Relaxed structures from a DFT study of S on O's site in PbTiO3 (P4mm)

They can include metastable forms and reference structures, such as a clean host or a free molecule. Learned potentials proposed many of the starting structures, and made any amorphous part.

A periodic cell (O35Pb12STi12), relaxed in r2SCAN:
60
Lattice="7.6846 -3.8423 4.4826 3.8423 7.6846 -4.4826 -3.8423 7.6846 4.4826" pbc="T T T"
O 3.829 5.769 -2.815
Ti 5.762 5.789 -2.397
O 1.911 5.817 -0.609
O 5.762 5.867 -0.631
O 2.009 9.589 -0.615
O 1.932 1.942 -0.522
Pb 3.915 3.938 0.022
Pb 7.673 3.854 0.102
Pb 7.693 7.645 0.108
Pb -0.005 7.697 0.138
Pb 3.805 7.67 0.114
Pb -0.006 11.504 0.131
Pb 3.796 11.538 0.113
O 1.915 -0.017 1.503
O -0.027 1.917 1.507
O 3.857 1.927 1.505
O 1.905 3.871 1.501
Ti 1.908 1.917 1.631
O 9.601 3.839 1.649
O 5.757 -0.011 1.664
O 7.671 1.913 1.678
O 5.756 3.86 1.661
O 3.847 5.735 1.718
O 7.687 5.738 1.732
O -0.017 5.756 1.668
O 1.886 7.675 1.744
O -0.002 9.604 1.716
O 1.892 11.528 1.749
O 5.762 7.664 1.791
O 3.827 9.594 1.785
Ti 5.733 1.93 2.066
Ti 9.592 1.93 2.113
Ti 1.921 5.734 2.109
Ti 9.617 5.762 2.102
Ti 5.771 5.774 2.192
Ti 1.936 9.602 2.189
Ti 5.753 9.592 2.194
O 5.687 1.933 3.835
O 5.716 -1.901 3.932
S 1.928 1.929 3.912
O -1.9 5.707 3.946
O 1.912 5.659 3.874
O 1.949 9.604 3.947
O 5.779 5.745 3.956
O 5.753 9.583 3.969
Pb 7.594 0.097 4.5
Pb 0.091 7.601 4.501
Pb 7.595 11.451 4.493
Pb 3.875 3.866 4.617
Pb 3.859 7.673 4.606
O 5.784 0.004 6.188
O 5.785 3.847 6.25
O 0.005 5.786 6.182
O 3.854 5.782 6.239
O 5.765 7.676 6.195
O 3.856 1.918 6.278
O 1.92 3.849 6.29
Ti 5.747 1.907 6.669
Ti 1.914 5.748 6.655
Ti 5.767 5.759 6.666

A periodic cell (O35Pb12STi12, charge +2), relaxed in r2SCAN:
60
Lattice="7.6846 -3.8423 4.4826 3.8423 7.6846 -4.4826 -3.8423 7.6846 4.4826" pbc="T T T"
O 3.854 5.737 -2.828
Ti 5.727 5.823 -2.381
O 2.159 9.831 -0.672
O 1.934 5.816 -0.614
O 5.751 5.86 -0.619
O 1.96 1.922 -0.498
Pb 11.408 3.768 0.034
Pb 3.929 3.983 0.024
Pb 7.659 3.879 0.131
Pb -0.016 7.685 0.122
Pb 0.024 11.469 0.112
Pb 3.75 7.664 0.153
Pb 7.609 7.678 0.17
Pb 3.786 11.51 0.334
O -0.033 1.935 1.429
O 1.926 -0.018 1.545
Ti 1.918 1.951 1.526
O 1.89 3.867 1.459
O 3.816 1.942 1.601
O -0.02 5.747 1.552
O 5.716 -0.026 1.695
O 7.662 1.904 1.713
O 5.755 3.883 1.695
O 9.617 3.869 1.678
O 7.674 5.816 1.727
O 0.011 9.634 1.729
O 1.966 11.515 1.685
O 3.819 5.732 1.786
O 1.866 7.669 1.815
O 5.717 7.688 1.801
O 3.803 9.604 1.838
Ti 9.659 5.814 2.046
Ti 9.585 1.931 2.113
Ti 5.706 1.951 2.084
Ti 1.881 5.688 2.105
Ti 5.748 5.775 2.24
Ti 1.904 9.562 2.268
Ti 5.758 9.584 2.278
O 5.69 1.979 3.851
S 1.665 2.164 3.911
O -1.624 5.438 3.891
O 1.692 5.5 3.861
O 5.648 -1.867 3.958
O 5.774 5.735 4.004
O 1.906 9.623 4.02
O 5.723 9.565 4.047
Pb 7.581 0.118 4.386
Pb 0.102 7.557 4.491
Pb 3.887 3.861 4.646
Pb 3.869 7.693 4.651
O 5.746 0.028 6.013
O -0.002 5.693 6.105
O 5.746 7.664 6.222
O 3.847 1.925 6.339
O 5.819 3.828 6.288
O 3.842 5.744 6.294
O 1.874 3.835 6.359
Ti 5.802 1.862 6.623
Ti 1.924 5.766 6.69
Ti 5.784 5.758 6.676

A periodic cell (O35Pb12STi12, charge +4), relaxed in r2SCAN:
60
Lattice="7.6846 -3.8423 4.4826 3.8423 7.6846 -4.4826 -3.8423 7.6846 4.4826" pbc="T T T"
O 3.85 5.75 -2.802
Ti 5.777 5.807 -2.428
O 1.974 5.802 -0.555
O 5.901 5.871 -0.648
O 1.935 9.585 -0.583
O 2.022 1.981 -0.455
Pb 7.633 3.824 0.041
Pb 3.888 4.029 -0.025
Pb -0.017 7.708 0.138
Pb 3.757 7.703 0.129
Pb 0.022 11.474 0.114
Pb 3.802 11.494 0.121
Pb 7.64 7.425 0.306
Ti 1.674 1.904 1.416
O 1.865 0 1.502
O -0.108 1.958 1.604
O 5.708 0.036 1.662
O 7.723 1.914 1.715
O 1.96 3.805 1.654
O 5.691 3.833 1.682
O 9.596 3.839 1.672
O -0.043 5.727 1.703
O 7.621 5.712 1.724
O 3.833 5.795 1.661
O 1.902 7.678 1.724
O 5.805 7.679 1.699
O 3.862 9.574 1.741
O 1.95 11.525 1.698
O -0.012 9.612 1.761
O 3.776 1.84 1.975
Ti 5.901 1.947 2.114
Ti 1.887 5.715 2.115
Ti 9.643 1.928 2.157
Ti 5.676 5.736 2.21
Ti 9.559 5.702 2.151
Ti 1.916 9.604 2.204
Ti 5.744 9.609 2.246
Ti -1.893 9.66 2.21
S 3.052 1.776 3.386
O 5.458 -1.76 3.918
O 5.87 1.94 3.88
O -1.961 5.692 3.895
O 1.913 5.753 3.884
O 5.685 5.753 3.974
O 1.889 9.611 3.97
O 5.776 9.574 4.008
Pb 7.495 0.18 4.449
Pb 0.106 7.529 4.385
Pb 7.542 11.327 4.448
Pb 3.851 7.685 4.603
Pb 3.874 4.076 4.766
O -0.013 5.773 6.035
O 5.629 -0.012 6.085
O 3.788 1.953 6.205
O 5.772 7.68 6.242
O 1.893 3.86 6.276
O 5.739 3.881 6.262
O 3.817 5.827 6.348
Ti 5.704 1.927 6.62
Ti 1.842 5.813 6.634

A periodic cell (O35Pb12STi12, charge +1, atomic moments summing to 0.8 μB), relaxed in r2SCAN:
60
Lattice="7.6846 -3.8423 4.4826 3.8423 7.6846 -4.4826 -3.8423 7.6846 4.4826" pbc="T T T"
O 3.84 5.763 -2.823
Ti 5.76 5.802 -2.415
O 1.918 5.806 -0.607
O 5.794 5.862 -0.65
O 2.035 9.623 -0.634
O 1.939 1.947 -0.513
Pb 3.932 3.96 0.014
Pb 7.659 3.861 0.1
Pb -0.004 7.691 0.137
Pb 3.768 7.65 0.104
Pb 0.006 11.494 0.121
Pb 7.677 7.652 0.183
Pb 3.813 11.519 0.182
O 1.925 -0.009 1.509
O -0.022 1.934 1.494
Ti 1.921 1.927 1.535
O 3.85 1.927 1.504
O 1.912 3.859 1.516
O 5.744 -0.014 1.652
O 7.669 1.91 1.698
O 5.759 3.865 1.671
O 9.604 3.851 1.654
O -0.018 5.748 1.65
O 3.846 5.737 1.725
O 7.681 5.774 1.71
O 1.886 7.67 1.747
O 0.002 9.607 1.717
O 1.931 11.521 1.706
O 5.756 7.669 1.805
O 3.831 9.584 1.786
Ti 5.722 1.93 2.066
Ti 9.585 1.927 2.116
Ti 1.916 5.719 2.112
Ti 9.635 5.766 2.087
Ti 5.76 5.769 2.21
Ti 1.929 9.593 2.195
Ti 5.755 9.588 2.239
O 5.656 1.913 3.834
O 5.661 -1.842 3.935
S 1.924 1.93 3.897
O 1.888 5.643 3.874
O -1.847 5.659 3.945
O 5.775 5.739 3.974
O 1.945 9.615 3.95
O 5.746 9.577 4.008
Pb 7.573 0.113 4.47
Pb 0.111 7.579 4.477
Pb 7.583 11.436 4.502
Pb 3.898 3.879 4.62
Pb 3.857 7.68 4.617
O 5.749 0.016 6.124
O 0.009 5.753 6.122
O 5.768 7.674 6.201
O 3.85 1.923 6.304
O 1.913 3.844 6.323
O 5.789 3.847 6.262
O 3.849 5.775 6.265
Ti 5.764 1.908 6.672
Ti 1.91 5.763 6.661
Ti 5.772 5.771 6.663

A periodic cell (O35Pb12STi12, charge +3, atomic moments summing to 0.8 μB), relaxed in r2SCAN:
60
Lattice="7.6846 -3.8423 4.4826 3.8423 7.6846 -4.4826 -3.8423 7.6846 4.4826" pbc="T T T"
O 3.843 5.753 -2.852
Ti 5.764 5.797 -2.448
O 5.77 5.801 -0.675
O 2.015 5.834 -0.582
O 1.961 9.562 -0.585
O 2.068 1.97 -0.513
Pb 3.92 4.04 -0.051
Pb 7.605 3.822 0.097
Pb 0.013 7.714 0.128
Pb 3.787 7.686 0.113
Pb 0.026 11.488 0.097
Pb 3.808 11.508 0.098
Pb 7.715 7.468 0.221
Ti 1.68 1.907 1.35
O 1.907 0.004 1.48
O -0.098 1.908 1.549
O 1.899 3.849 1.513
O 5.666 0.044 1.716
O 5.666 3.819 1.717
O 9.595 3.826 1.655
O -0.018 5.769 1.664
O 3.843 5.784 1.652
O 1.924 7.683 1.694
O 5.783 7.681 1.747
O 0.005 9.617 1.703
O 3.874 9.595 1.719
O 1.942 11.519 1.66
O 7.669 1.911 1.795
O 7.628 5.689 1.779
Ti 9.624 1.936 2.133
Ti 1.907 5.718 2.083
Ti 9.553 5.718 2.147
O 3.675 1.93 2.164
Ti 5.816 1.943 2.208
Ti 5.703 5.765 2.224
Ti 1.939 9.604 2.165
Ti 5.753 9.583 2.254
S 2.69 1.949 3.445
O 5.62 -1.927 3.924
O -1.853 5.695 3.922
O 1.917 5.728 3.857
O 1.893 9.617 3.929
O 5.778 1.938 3.97
O 5.686 5.772 3.99
O 5.712 9.6 4.02
Pb 0.101 7.502 4.408
Pb 7.505 11.356 4.424
Pb 7.518 0.187 4.47
Pb 3.81 7.704 4.633
Pb 3.922 4.04 4.764
O 0.004 5.741 6.076
O 5.74 -0.024 6.18
O 1.938 3.83 6.23
O 5.773 7.69 6.216
O 3.83 1.934 6.326
O 5.763 3.884 6.266
O 3.834 5.831 6.301
Ti 5.729 1.909 6.643
Ti 5.814 5.813 6.644
Ti 1.871 5.766 6.654

A periodic cell (O35Pb12STi12, charge +6), relaxed in r2SCAN:
60
Lattice="7.6846 -3.8423 4.4826 3.8423 7.6846 -4.4826 -3.8423 7.6846 4.4826" pbc="T T T"
O 3.875 5.778 -2.778
Ti 5.806 5.859 -2.44
O 6.037 6.036 -0.661
O 1.946 5.83 -0.59
O 1.935 9.573 -0.556
O 2.045 1.962 -0.46
Pb 3.854 4.029 -0.125
Pb 7.645 3.853 0.014
Pb -0.008 7.665 0.13
Pb 3.755 7.711 0.106
Pb 0.076 11.489 0.145
Pb 3.803 11.459 0.117
Pb 7.594 7.451 0.405
Ti 1.668 1.957 1.399
O 1.932 0.054 1.503
O 5.716 0.027 1.588
O -0.107 1.994 1.616
O 1.986 3.826 1.556
O 5.7 3.837 1.585
O 3.851 5.791 1.57
O 7.73 1.916 1.67
O 9.596 3.86 1.662
O 5.81 7.667 1.742
O 1.936 11.538 1.736
O -0.032 5.719 1.78
O 7.598 5.718 1.776
O 1.928 7.648 1.79
O -0.032 9.566 1.766
O 3.859 9.588 1.792
O 3.781 1.907 2.034
Ti 5.913 1.954 2.04
Ti 9.632 1.947 2.123
Ti 1.947 5.685 2.126
Ti 5.626 5.633 2.206
Ti 9.546 5.693 2.178
Ti 1.922 9.591 2.23
Ti -1.869 9.677 2.2
Ti 5.725 9.572 2.292
S 3.11 1.927 3.448
O 5.896 1.956 3.807
O 5.347 -1.608 3.897
O 2.179 5.52 3.896
O -1.988 5.688 3.944
O 5.391 5.437 3.978
O 1.846 9.601 3.991
O 5.795 9.592 4.046
Pb 7.47 0.207 4.427
Pb 0.064 7.563 4.353
Pb 3.856 7.659 4.548
Pb 7.558 11.344 4.461
Pb 3.826 4.025 4.977
O 0.005 5.753 5.976
O 5.592 0.008 6.099
O 3.777 1.968 6.233
O 5.67 3.845 6.227
O 1.936 3.85 6.22
O 5.765 7.658 6.25
O 3.799 5.78 6.295
Ti 1.791 5.886 6.621
Ti 5.728 1.902 6.667

A periodic cell (O35Pb12STi12, charge +5, atomic moments summing to 0.8 μB), relaxed in r2SCAN:
60
Lattice="7.6846 -3.8423 4.4826 3.8423 7.6846 -4.4826 -3.8423 7.6846 4.4826" pbc="T T T"
O 3.866 5.758 -2.798
Ti 5.79 5.83 -2.434
O 5.947 5.915 -0.651
O 1.975 5.814 -0.568
O 1.942 9.584 -0.571
O 2.019 1.968 -0.469
Pb 3.887 4.032 -0.068
Pb 7.645 3.836 0.033
Pb -0.004 7.687 0.129
Pb 3.759 7.709 0.119
Pb 0.049 11.484 0.124
Pb 3.804 11.475 0.112
Pb 7.621 7.431 0.346
Ti 1.672 1.935 1.389
O 1.904 0.035 1.534
O 5.713 0.032 1.633
O -0.103 1.978 1.603
O 1.976 3.813 1.615
O 5.695 3.834 1.649
O 3.844 5.794 1.624
O 7.733 1.915 1.706
O 9.608 3.846 1.668
O -0.038 5.724 1.727
O 7.618 5.71 1.749
O 1.915 7.67 1.741
O 5.806 7.669 1.726
O 1.941 11.527 1.707
O -0.021 9.588 1.757
O 3.863 9.582 1.766
O 3.784 1.877 2.005
Ti 9.644 1.938 2.145
Ti 5.915 1.95 2.087
Ti 1.913 5.706 2.109
Ti 5.66 5.695 2.211
Ti 9.559 5.697 2.163
Ti 1.924 9.598 2.213
Ti -1.874 9.669 2.19
Ti 5.739 9.591 2.266
S 3.097 1.858 3.413
O 5.425 -1.717 3.901
O 5.876 1.946 3.853
O -1.968 5.688 3.913
O 1.997 5.688 3.885
O 5.564 5.629 3.987
O 1.871 9.607 3.979
O 5.79 9.591 4.024
Pb 7.482 0.194 4.433
Pb 0.109 7.535 4.362
Pb 7.557 11.333 4.455
Pb 3.856 7.673 4.569
Pb 3.854 4.044 4.88
O -0.007 5.76 6.008
O 5.624 -0.008 6.095
O 3.784 1.953 6.211
O 1.916 3.854 6.246
O 5.704 3.861 6.23
O 5.769 7.67 6.242
O 3.81 5.801 6.288
Ti 5.715 1.908 6.638
Ti 1.817 5.84 6.617

A periodic cell (O35Pb12STi12), relaxed in r2SCAN:
60
Lattice="7.6846 -3.8423 4.4826 3.8423 7.6846 -4.4826 -3.8423 7.6846 4.4826" pbc="T T T"
O 3.857 5.561 -2.757
Ti 5.763 5.448 -2.239
O 1.921 1.967 -0.601
O 1.952 5.791 -0.608
O 1.953 9.574 -0.634
O 5.765 5.5 -0.479
Pb 7.711 3.81 0.138
Pb 3.832 3.854 0.078
Pb -0.042 7.698 0.051
Pb 3.838 7.693 0.056
Pb 7.701 7.69 0.085
Pb 3.832 11.515 0.08
O 1.896 3.998 1.609
O 7.72 5.744 1.645
O 1.925 7.692 1.637
O 5.794 7.681 1.598
O 1.914 11.374 1.609
O 5.655 0.006 1.708
O 7.691 1.893 1.695
O 0.015 2.109 1.707
O 5.816 3.842 1.715
O 9.718 3.826 1.651
O -0.004 5.81 1.663
O 3.845 5.778 1.696
O -0.006 9.57 1.682
O 3.847 9.576 1.708
S 1.867 -0.001 1.837
O 3.826 2.092 1.765
Ti 5.738 1.941 2.147
Ti 9.647 1.905 2.123
Ti 1.915 5.841 2.145
Ti 5.774 5.761 2.083
Ti 9.649 5.776 2.094
Ti 5.772 9.602 2.1
Ti 1.919 2.235 2.232
Ti 1.915 9.54 2.159
O 5.799 5.8 3.849
O 5.812 -1.923 3.928
O 5.777 1.942 3.908
O -1.924 5.727 3.856
O 1.869 5.807 3.911
O 1.882 9.575 3.925
O 5.827 9.552 3.87
O 1.907 2.18 3.993
Pb 7.65 0.045 4.519
Pb 7.646 7.639 4.51
Pb 0.024 7.678 4.536
Pb 7.646 11.503 4.46
Pb 3.854 3.879 4.605
Pb 3.85 7.686 4.609
O 5.732 0.026 6.114
O 3.845 1.928 6.125
O 5.737 7.663 6.126
O 1.958 3.844 6.221
O 5.735 3.862 6.159
O 3.812 5.797 6.172
O -0.016 5.599 6.25
Ti 5.765 1.921 6.587
Ti 1.894 5.754 6.647
Ti 5.76 5.775 6.616

A periodic cell (O35Pb12STi12, charge +2), relaxed in r2SCAN:
60
Lattice="7.6846 -3.8423 4.4826 3.8423 7.6846 -4.4826 -3.8423 7.6846 4.4826" pbc="T T T"
O 3.841 5.595 -2.827
Ti 5.676 5.545 -2.266
O 1.987 2.091 -0.655
O 1.968 9.513 -0.662
O 1.957 5.753 -0.633
O 5.689 5.583 -0.504
Pb 0.071 3.904 -0.002
Pb 7.621 3.786 0.084
Pb 3.823 3.853 0.088
Pb -0.017 7.702 0.065
Pb 3.778 7.655 0.082
Pb 7.743 7.654 0.114
Pb 3.775 11.589 0.083
O 9.694 3.805 1.533
O 0.031 5.818 1.65
O 5.786 7.645 1.638
O 0.018 9.616 1.644
O 5.723 0.054 1.685
S 1.487 0.279 1.671
O 7.708 1.915 1.673
O 5.816 3.841 1.732
O 7.721 5.742 1.698
O 1.917 7.692 1.686
O 3.824 9.563 1.687
O 1.976 11.454 1.675
O 1.822 3.94 1.785
O 3.81 5.748 1.773
O 0.357 1.535 1.88
O 3.902 2.027 1.877
Ti 5.711 9.548 1.972
Ti 9.646 1.911 2.084
Ti 5.719 5.738 2.128
Ti 9.559 5.682 2.069
Ti 1.896 9.571 2.145
Ti 5.83 1.93 2.203
Ti 1.892 5.843 2.218
Ti 2.165 2.27 2.48
O 5.811 9.58 3.78
O 5.809 -1.903 3.891
O -1.864 5.696 3.85
O 5.775 5.781 3.893
O 1.86 9.605 3.912
O 5.879 1.872 3.97
O 1.786 5.878 3.987
Pb 7.396 11.372 4.038
O 2.002 2.059 4.229
Pb 7.635 7.643 4.459
Pb 0.043 7.748 4.497
Pb 3.855 7.702 4.563
Pb 3.922 3.918 4.681
O 5.739 7.693 6.059
O 5.951 -0.11 6.152
O 3.901 1.891 6.183
O 5.756 3.855 6.195
O 3.802 5.802 6.182
O -0.166 5.936 6.23
O 1.888 3.91 6.256
Ti 5.821 1.884 6.582
Ti 1.873 5.827 6.603
Ti 5.782 5.812 6.585

A periodic cell (O35Pb12STi12, charge +4), relaxed in r2SCAN:
60
Lattice="7.6846 -3.8423 4.4826 3.8423 7.6846 -4.4826 -3.8423 7.6846 4.4826" pbc="T T T"
S 4.688 7.978 -1.986
O 5.54 5.853 -0.851
O 2.202 6.02 -0.699
O 2.033 9.286 -0.677
O 1.944 1.89 -0.474
Pb 7.646 3.795 0.009
Pb 3.842 3.957 -0.043
Pb -0.045 7.674 0.089
Pb 3.916 11.493 0.068
Pb 3.673 7.625 0.326
O 9.668 3.844 1.431
O -0.029 13.289 1.373
O 5.725 7.655 1.488
O 3.825 9.496 1.544
O 5.705 3.865 1.635
O 3.817 5.839 1.609
O 5.818 0.031 1.675
O 7.734 1.983 1.655
O 1.947 3.951 1.674
O 0.026 5.784 1.732
O 7.682 5.762 1.674
O 1.922 7.667 1.692
O 0.014 9.581 1.738
O 1.989 11.426 1.689
O 3.863 1.823 1.788
O 0.227 1.703 1.896
Ti 1.881 13.234 1.887
Ti 9.687 1.952 2.014
Ti 5.79 9.572 2.001
Ti 5.841 1.932 2.113
Ti 5.766 5.739 2.091
Ti 9.544 5.69 2.059
Ti 1.875 5.777 2.231
Ti 1.878 9.57 2.179
Ti 2.179 2.247 2.344
Ti -1.868 5.739 2.255
Ti -1.921 9.601 2.269
O 5.771 5.787 3.846
O 5.751 9.521 3.78
O 5.823 -1.809 3.93
O 5.884 1.875 3.882
O 1.932 9.579 3.935
O -1.87 5.802 4.031
O 1.9 5.767 3.989
O 2.139 2.288 4.112
Pb 7.48 11.371 4.12
Pb 3.884 -0.002 4.526
Pb 7.621 0.085 4.482
Pb 7.575 7.545 4.479
Pb 0.101 7.726 4.516
Pb 3.896 7.659 4.605
Pb 3.989 3.928 4.658
O 5.929 -0.079 6.232
O -0.072 5.912 6.187
O 5.754 7.67 6.217
O 3.907 1.863 6.265
O 5.784 3.815 6.296
O 1.862 3.865 6.323
O 3.841 5.741 6.27
Ti 1.903 5.819 6.632

A periodic cell (O35Pb12STi12, charge +1, atomic moments summing to 0.8 μB), relaxed in r2SCAN:
60
Lattice="7.6846 -3.8423 4.4826 3.8423 7.6846 -4.4826 -3.8423 7.6846 4.4826" pbc="T T T"
O 3.888 5.635 -2.728
Ti 5.761 5.444 -2.195
O 1.922 2.001 -0.63
O 1.955 5.783 -0.594
O 1.945 9.574 -0.614
O 5.754 5.54 -0.438
Pb 0.002 3.864 0.046
Pb -0.038 7.696 0.044
Pb 3.815 3.838 0.107
Pb 3.832 7.68 0.088
Pb 7.718 7.669 0.114
Pb 3.806 11.536 0.083
Pb 7.688 3.803 0.155
O 9.714 3.826 1.627
O 1.917 7.692 1.635
O 5.802 7.681 1.631
O 1.924 11.39 1.639
S 1.827 0.006 1.745
O 5.683 0.011 1.682
O 7.693 1.905 1.711
O 5.758 3.814 1.729
O 1.92 3.986 1.673
O 7.715 5.714 1.659
O 0.009 5.798 1.673
O 3.842 5.793 1.719
O 0.006 9.576 1.671
O 3.842 9.578 1.71
O 3.792 1.984 1.802
O 0.046 2.055 1.773
Ti 9.651 1.914 2.136
Ti 5.77 5.755 2.095
Ti 9.649 5.76 2.113
Ti 1.907 9.54 2.15
Ti 5.764 9.606 2.052
Ti 5.752 1.919 2.169
Ti 1.916 5.847 2.158
Ti 1.921 2.24 2.307
O -1.936 5.703 3.838
O 5.867 9.618 3.836
O 5.849 -1.941 3.903
O 5.791 1.907 3.928
O 5.804 5.797 3.861
O 1.85 5.864 3.93
O 1.852 9.538 3.921
O 1.901 2.124 4.065
Pb 7.517 11.488 4.299
Pb 0.1 7.693 4.455
Pb 7.665 7.659 4.492
Pb 3.885 3.888 4.601
Pb 3.875 7.695 4.592
O 5.747 -0.007 6.122
O 3.851 1.936 6.108
O 5.775 7.699 6.113
O 1.94 3.878 6.204
O 5.744 3.863 6.16
O 3.825 5.815 6.15
O -0.046 5.695 6.27
Ti 5.776 1.915 6.574
Ti 1.905 5.775 6.615
Ti 5.774 5.789 6.593

A periodic cell (O35Pb12STi12, charge +3, atomic moments summing to 0.8 μB), relaxed in r2SCAN:
60
Lattice="7.6846 -3.8423 4.4826 3.8423 7.6846 -4.4826 -3.8423 7.6846 4.4826" pbc="T T T"
S 4.722 8.045 -2.255
O 5.569 5.849 -0.852
O 2.093 5.866 -0.691
O 1.95 9.418 -0.673
O 1.983 1.944 -0.504
Pb 7.652 3.814 0.02
Pb 3.856 3.96 -0.034
Pb -0.028 7.67 0.103
Pb 7.732 7.682 0.07
Pb 3.915 11.483 0.081
Pb 3.73 7.608 0.249
O -0.026 13.282 1.415
O 9.674 3.845 1.475
O 7.732 1.96 1.63
O 5.744 3.855 1.636
O 7.677 5.745 1.65
O 5.784 7.651 1.61
O 5.806 0.03 1.665
O 1.94 3.962 1.661
O 0.022 5.762 1.737
O 3.834 5.787 1.707
O 3.834 9.548 1.65
O 0.019 9.596 1.719
O 1.974 11.422 1.684
O 0.199 1.81 1.816
O 3.879 1.854 1.788
O 1.898 7.663 1.75
Ti 1.879 13.22 1.889
Ti 9.673 1.929 2.02
Ti 5.759 9.554 2.029
Ti 5.849 1.937 2.111
Ti 5.753 5.73 2.134
Ti 9.529 5.709 2.062
Ti -1.867 5.735 2.248
Ti 1.896 5.791 2.247
Ti 1.902 9.549 2.188
Ti -1.905 9.608 2.237
Ti 2.189 2.261 2.335
O 5.764 9.565 3.812
O 5.786 -1.838 3.913
O 5.897 1.894 3.878
O 5.803 5.741 3.891
O 1.91 9.573 3.947
O -1.883 5.782 4.026
O 1.891 5.766 4.007
O 2.099 2.225 4.104
Pb 7.463 11.347 4.106
Pb 7.663 0.095 4.49
Pb 7.604 7.526 4.478
Pb 0.085 7.735 4.522
Pb 3.887 7.651 4.604
Pb 3.961 3.903 4.687
O 5.878 -0.059 6.191
O -0.068 5.89 6.168
O 5.748 7.659 6.173
O 3.909 1.9 6.257
O 5.8 3.817 6.293
O 1.889 3.871 6.287
O 3.845 5.747 6.263
Ti 1.898 5.816 6.622

A periodic cell (O35Pb12STi12, charge +6), relaxed in r2SCAN:
60
Lattice="7.6846 -3.8423 4.4826 3.8423 7.6846 -4.4826 -3.8423 7.6846 4.4826" pbc="T T T"
O 3.826 5.749 -2.75
Ti 5.719 5.782 -2.415
O 5.818 5.775 -0.613
O 1.902 9.609 -0.571
O 1.93 5.863 -0.484
O 1.845 1.933 -0.436
Pb 3.86 4.041 -0.03
Pb 7.626 7.07 -0.026
Pb 11.384 3.735 0.058
Pb 7.755 3.765 0.081
Pb 3.724 7.726 0.056
Pb -0.016 7.793 0.089
Pb -0.02 11.516 0.129
Pb 3.734 11.516 0.086
Ti 1.877 1.935 1.441
O 3.793 1.947 1.587
O 1.911 3.872 1.638
O 3.839 5.836 1.649
O 5.86 7.742 1.586
O 1.915 0.023 1.695
O 5.696 -0.001 1.662
O -0.018 1.983 1.69
Ti 5.692 1.956 1.656
O 9.61 3.842 1.715
O 5.71 3.877 1.656
O 7.666 5.7 1.67
O -0.042 5.8 1.693
O 1.889 7.746 1.672
O 1.904 11.483 1.711
O 7.65 1.931 1.754
O -0.044 9.59 1.813
O 3.822 9.603 1.797
Ti 1.906 5.781 2.024
Ti 5.719 5.809 2.092
Ti 5.652 9.617 2.126
Ti 9.588 1.944 2.228
Ti -1.846 5.784 2.166
Ti 9.627 5.78 2.156
Ti 1.872 9.618 2.242
O 5.413 1.957 3.798
O 1.963 5.785 3.833
O 5.669 -1.917 3.867
O -1.968 5.708 3.92
O 5.693 5.81 3.881
O 5.836 9.602 3.874
O 1.911 9.616 4.079
S 3.946 1.938 4.176
Pb 3.788 4.507 4.44
Pb 7.515 0.062 4.511
Pb 0.044 7.522 4.467
Pb 3.941 7.801 4.58
O 3.895 1.95 5.718
O 5.667 0.04 6.118
O 1.997 3.812 6.076
O -0.018 5.718 6.099
O 5.656 3.877 6.214
O 3.821 5.851 6.171
O 5.742 7.684 6.283
Ti 1.866 5.765 6.564
Ti 5.768 5.772 6.694

A periodic cell (O35Pb12STi12, charge +2), relaxed in r2SCAN:
60
Lattice="7.6846 -3.8423 4.4826 3.8423 7.6846 -4.4826 -3.8423 7.6846 4.4826" pbc="T T T"
O 3.838 5.756 -2.863
Ti 5.769 5.794 -2.475
O 5.764 5.825 -0.699
O 2.008 5.843 -0.601
O 1.961 9.563 -0.603
O 2.112 1.972 -0.504
Pb 3.909 4.043 -0.059
Pb 7.588 3.803 0.124
Pb 7.691 7.504 0.141
Pb 0.025 7.716 0.128
Pb 3.822 7.685 0.083
Pb 0.016 11.492 0.093
Pb 3.83 11.52 0.072
O 1.923 -0.016 1.409
Ti 1.728 1.897 1.397
O 1.914 3.873 1.436
O -0.07 1.893 1.533
O 9.592 3.824 1.636
O 3.855 5.791 1.638
O 5.651 0.052 1.739
O 5.641 3.809 1.729
O 0.003 5.77 1.652
O 1.929 7.688 1.682
O 0.013 9.632 1.687
O 3.887 9.597 1.684
O 1.943 11.524 1.656
O 7.628 1.915 1.809
O 7.631 5.681 1.777
O 5.788 7.675 1.755
Ti 9.604 1.938 2.117
Ti 1.924 5.72 2.057
Ti 9.557 5.735 2.128
Ti 1.952 9.608 2.139
Ti 5.722 5.777 2.225
Ti 5.766 9.581 2.234
Ti 5.733 1.944 2.265
O 3.592 1.926 2.357
S 2.406 1.956 3.586
O 1.921 5.702 3.836
O 5.656 -1.958 3.937
O -1.815 5.684 3.918
O 1.906 9.615 3.899
O 5.8 1.952 4.02
O 5.716 5.794 3.986
O 5.687 9.594 4.003
Pb 0.098 7.491 4.404
Pb 7.512 11.367 4.422
Pb 7.548 0.172 4.477
Pb 3.906 4.006 4.701
Pb 3.798 7.718 4.662
O 0.019 5.739 6.083
O 5.774 -0.028 6.191
O 5.768 7.695 6.213
O 1.949 3.835 6.25
O 5.791 3.885 6.298
O 3.844 5.835 6.32
O 3.852 1.929 6.362
Ti 5.742 1.902 6.635
Ti 1.893 5.75 6.671
Ti 5.815 5.794 6.655
